Magnetic moments of Ba3RhCrO6 (R-3c)

The starting structure is that of Sr3CoRuO6 (R-3c), with Co replaced by Cr, Sr replaced by Ba, and Ru replaced by Rh.

Method
VASP relaxed the atoms and the lattice in PBE+U, with PBE PAW potentials (O, Cr_pv, Rh_pv, Ba_sv_GW), a 520 eV cutoff, Gaussian smearing of 0.05 eV, U = 3.7 eV on Cr d and 3×3×3 k-points along the computed cell's own vectors. r2SCAN was run once at that geometry, with no U, from the same starting spins. Its potential for Cr has the 3p shell in the core. The spins are collinear and spin–orbit coupling is left out, so no moment has an orbital part. An atom's moment is the part within a sphere round it, so the atoms' moments needn't add up to the cell's. In a test, such moments on V to Ni lay typically 0.2 to 0.4 μB from measured ordered moments. In a test, a search of spin orders like the one below ended with antiparallel spins for three in four known antiferromagnets, and with parallel ones for seven in eight ferromagnets.

Computing times, on virtual CPUs of a shared Intel Xeon server
Method | k-points | Work | Runs | Total CPU time
PBE+U (VASP) | 3×3×3 | 1 cell of 22 atoms, relaxed | 5 | 71 min
r2SCAN (VASP) | 3×3×3 | 1 cell of 22 atoms, fixed geometry | 1 | 28 min
A total includes any relaxation, mostly from another method's geometry, and further runs for band edges, spin states, other properties or references, whose cells and meshes can differ.

The PBE+U formation energy is against the pure elements, each relaxed by the same method but with no U on Cr. It includes the fitted corrections of Wang et al. (2021) that the Materials Project uses: −0.687 eV for each O and −1.999 eV for each Cr. In a test on known compounds, such values lay typically 0.05 eV per atom from measured enthalpies, and over 0.18 in one case of ten. It doesn't show whether the crystal is stable against other compounds.

Results
Net spin moment of the 22-atom cell: PBE+U gives 0.00 μB, r2SCAN gives 0.00 μB
Formation energy: PBE+U gives −2.495 eV/atom
Volume: PBE+U gives 15.29 Å³ per atom

In PBE+U the state given has antiparallel spins that cancel, and a gap at the computed k-points. Its spins started with sizes of 4 μB on Cr. The crystal was first relaxed from a start with parallel spins, and one other pattern of signs was then tried at that geometry. That lay 2 meV per atom of Cr below the first state, so it was relaxed in its turn and is the one given. The first had parallel spins, with a net moment of 6.00 μB for this cell. So small a difference leaves the true order open. The relaxation kept the symmetry of the atoms and their starting spins. Any distortions of under 0.02 Å were then averaged out.

Structure
The crystal is trigonal (R-3c). Its 22-atom cell in extended XYZ format, in Å:
22
Lattice="5.0644 2.9239 3.7849 -5.0644 2.9239 3.7849 0 -5.8478 3.7849" pbc="T T T"
O 1.527 -0.213 4.283
O -0.948 -1.216 4.283
O -0.579 1.429 4.283
O -4.485 -1.495 6.175
O 0.948 4.632 6.175
O 3.537 -3.137 6.175
O -1.527 0.213 7.072
O 0.948 1.216 7.072
O 0.579 -1.429 7.072
O 4.485 1.495 5.179
O -0.948 -4.632 5.179
O -3.537 3.137 5.179
Cr 0 0 2.839
Cr 0 0 8.516
Rh 0 0 5.677
Rh 0 0 0
Ba -1.337 2.924 6.624
Ba 3.201 -0.304 6.624
Ba -1.864 -2.62 6.624
Ba -3.201 0.304 4.731
Ba 1.864 2.62 4.731
Ba 1.337 -2.924 4.731

Spin moments in μB, in the same order of atoms:
PBE+U: −0.02 −0.02 −0.02 0.02 0.02 0.02 0.02 0.02 0.02 −0.02 −0.02 −0.02 2.98 −2.98 0.00 0.00 0.00 0.00 0.00 0.00 0.00 0.00
r2SCAN: 0.00 0.00 0.00 0.00 0.00 0.00 0.00 0.00 0.00 0.00 0.00 0.00 2.89 −2.89 0.00 0.00 0.00 0.00 0.00 0.00 0.00 0.00